Relaxed structures: PtAl2

Biaxial strain was applied to PtAl2 in the (110) plane. Positive strain is tensile. The atoms and the rest of the lattice relaxed, so that the only stress is the imposed one.

PtAl2 (Fm-3m), +0.8% biaxial strain in the (110) plane, relaxed in PBEsol (our DFT code):
{"group": "Immm", "cell": {"a": 4.133, "b": 4.203, "c": 5.944}, "sites": [["Al", "4j", 0, 0.5, 0.2474], ["Pt", "2a", 0, 0, 0]]}

PtAl2 (Fm-3m), +0.8% biaxial strain in the (110) plane, relaxed in PBE (VASP):
{"group": "Immm", "cell": {"a": 4.167, "b": 4.237, "c": 5.992}, "sites": [["Al", "4j", 0, 0.5, 0.2474], ["Pt", "2a", 0, 0, 0]]}

PtAl2 (Fm-3m), +0.8% biaxial strain in the (110) plane, relaxed in r2SCAN (our DFT code):
{"group": "Immm", "cell": {"a": 4.138, "b": 4.208, "c": 5.952}, "sites": [["Al", "4j", 0, 0.5, 0.2474], ["Pt", "2a", 0, 0, 0]]}

PtAl2 (Fm-3m), +1.6% biaxial strain in the (110) plane, relaxed in PBEsol (our DFT code):
{"group": "Immm", "cell": {"a": 4.086, "b": 4.236, "c": 5.991}, "sites": [["Al", "4j", 0, 0.5, 0.2441], ["Pt", "2a", 0, 0, 0]]}

PtAl2 (Fm-3m), +1.6% biaxial strain in the (110) plane, relaxed in PBE (VASP):
{"group": "Immm", "cell": {"a": 4.121, "b": 4.271, "c": 6.04}, "sites": [["Al", "4j", 0, 0.5, 0.2441], ["Pt", "2a", 0, 0, 0]]}

PtAl2 (Fm-3m), +1.6% biaxial strain in the (110) plane, relaxed in r2SCAN (our DFT code):
{"group": "Immm", "cell": {"a": 4.093, "b": 4.242, "c": 5.999}, "sites": [["Al", "4j", 0, 0.5, 0.2442], ["Pt", "2a", 0, 0, 0]]}

PtAl2 (Fm-3m), +2.4% biaxial strain in the (110) plane, relaxed in PBEsol (our DFT code):
{"group": "Immm", "cell": {"a": 4.033, "b": 4.27, "c": 6.038}, "sites": [["Al", "4j", 0, 0.5, 0.2406], ["Pt", "2a", 0, 0, 0]]}

PtAl2 (Fm-3m), +2.4% biaxial strain in the (110) plane, relaxed in PBE (VASP):
{"group": "Immm", "cell": {"a": 4.067, "b": 4.304, "c": 6.087}, "sites": [["Al", "4j", 0, 0.5, 0.2404], ["Pt", "2a", 0, 0, 0]]}

PtAl2 (Fm-3m), +2.4% biaxial strain in the (110) plane, relaxed in r2SCAN (our DFT code):
{"group": "Immm", "cell": {"a": 4.042, "b": 4.275, "c": 6.046}, "sites": [["Al", "4j", 0, 0.5, 0.2407], ["Pt", "2a", 0, 0, 0]]}

PtAl2 (Fm-3m), +2.4% biaxial strain in the (110) plane, other dimensions held, relaxed in PBEsol (our DFT code):
{"group": "Immm", "cell": {"a": 4.17, "b": 4.27, "c": 6.038}, "sites": [["Al", "4j", 0, 0.5, 0.2465], ["Pt", "2a", 0, 0, 0]]}

PtAl2 (Fm-3m), +2.4% biaxial strain in the (110) plane, other dimensions held, relaxed in PBE (VASP):
{"group": "Immm", "cell": {"a": 4.204, "b": 4.304, "c": 6.087}, "sites": [["Al", "4j", 0, 0.5, 0.2465], ["Pt", "2a", 0, 0, 0]]}

PtAl2 (Fm-3m), +2.4% biaxial strain in the (110) plane, other dimensions held, relaxed in r2SCAN (our DFT code):
{"group": "Immm", "cell": {"a": 4.175, "b": 4.275, "c": 6.046}, "sites": [["Al", "4j", 0, 0.5, 0.2465], ["Pt", "2a", 0, 0, 0]]}
